Trigonal Ca4PdAu2Ag from first principles

The starting structure is a calculated one from the Alexandria database (agm004799239).

r2SCAN: meta-GGA DFT (our DFT code), gave the structure
HSE06: hybrid DFT (our DFT code), at the r2SCAN geometry
PBEsol: plane-wave DFT (our DFT code), relaxed for itself
PET-OMat-S: machine-learned potential, relaxed for itself

Computing times, on virtual CPUs of a shared AMD EPYC server
Method | k-points | One run
r2SCAN (our DFT code) | 8×8×8 | 78 s on 1 CPU
r2SCAN (VASP) | 8×8×8 | not given
PBEsol (our DFT code) | 8×8×8 | 53 s on 1 CPU
HSE06 (our DFT code) | 8×8×8 | 58 s on 16 CPUs
PET-OMat-S | n/a | under 1 s on 1 CPU
One run is the wall time to compute the 8-atom cell from scratch, at fixed geometry with those k-points, plus any analysis of its bands, orbitals and charges, which differs between methods.

HSE06 tends to make a metal's bands too wide and its moments too large, so a GGA is often nearer to measurement. The density of states is a broadened average over interpolated bands, and can be 20% or more from the value at the Fermi level itself.

data_Ca4PdAu2Ag
_symmetry_space_group_name_H-M 'R-3m'
_symmetry_Int_Tables_number 166
_cell_length_a 5.096
_cell_length_b 5.096
_cell_length_c 24.884
_cell_angle_alpha 90
_cell_angle_beta 90
_cell_angle_gamma 120
loop_
_atom_site_label
_atom_site_fract_x
_atom_site_fract_y
_atom_site_fract_z
Ca1 0 0 0.1217
Ca2 0 0 0.3719
Pd1 0 0 0
Ag1 0 0 0.5
Au1 0 0 0.248

Property | Method and value
Formation energy (eV/atom) | r2SCAN gives −0.651, PBEsol gives −0.606, PET-OMat-S gives −0.659
Volume per atom (Å³) | r2SCAN gives 23.31, PBEsol gives 22.58, PET-OMat-S gives 24.14
Bulk modulus (GPa) | PBEsol gives 54, PET-OMat-S gives 47
Density of states at E_F (states/eV per atom) | r2SCAN gives 0.62, HSE06 gives 0.53, PBEsol gives 0.62
Shear modulus (GPa) | PBEsol gives 22, PET-OMat-S gives 18
Debye temperature from elasticity (K) | PBEsol gives 206, PET-OMat-S gives 191
Highest phonon at Γ (cm⁻¹) | PBEsol gives 211, PET-OMat-S gives 199

It has no band gap in r2SCAN. It has none in HSE06 either.

At 0 K, PBEsol finds no imaginary vibration at the zone centre.